HfNiGe (P4/nmm)

HfNiGe was derived from PdNiGe (P4/nmm) by replacing Pd by Hf.

The geometry is from PBE (VASP, 500 eV cutoff) under symmetry constraints. Values from the machine-learned potential MACE-MPA-0 follow a separate relaxation.

Computing times, on virtual CPUs of a shared server
Method | k-points | One run
PBE (VASP) | 11×11×7 | 2.8 min on 1 CPU
TPSS (VASP) | 11×11×7 | 4.7 min on 2 CPUs
MACE-MPA-0 | n/a | under 1 s on 1 CPU
One run is the wall time to compute the 6-atom cell from scratch, at fixed geometry with those k-points, plus any analysis of its bands, orbitals and charges, which differs between methods.

The density of states is a broadened average over interpolated bands, and can be 20% or more from the value at the Fermi level itself. The properties listed below are for a state with no moment on Ni.

Method | Formation energy (eV/atom) | Volume per atom (Å³) | Bulk modulus (GPa) | Density of states at E_F (states/eV per atom)
PBE | −0.694 | 15.69 | n/a | 0.45
MACE-MPA-0 | −0.694 | 15.79 | 148 | n/a

It has no band gap in PBE, and the states at the Fermi level are mainly Ni d and Hf d.

At 0 K, MACE-MPA-0 finds no imaginary vibration in a supercell of 48 atoms.

The crystal is tetragonal (P4/nmm). Its primitive cell in POSCAR format:
HfNiGe
1.0
3.8353 0 0
0 3.8353 0
0 0 6.4014
Ni Ge Hf
2 2 2
Direct
0.5 0.5 0
0 0 0
0.5 0 0.2425
0 0.5 0.7575
0.5 0 0.6766
0 0.5 0.3234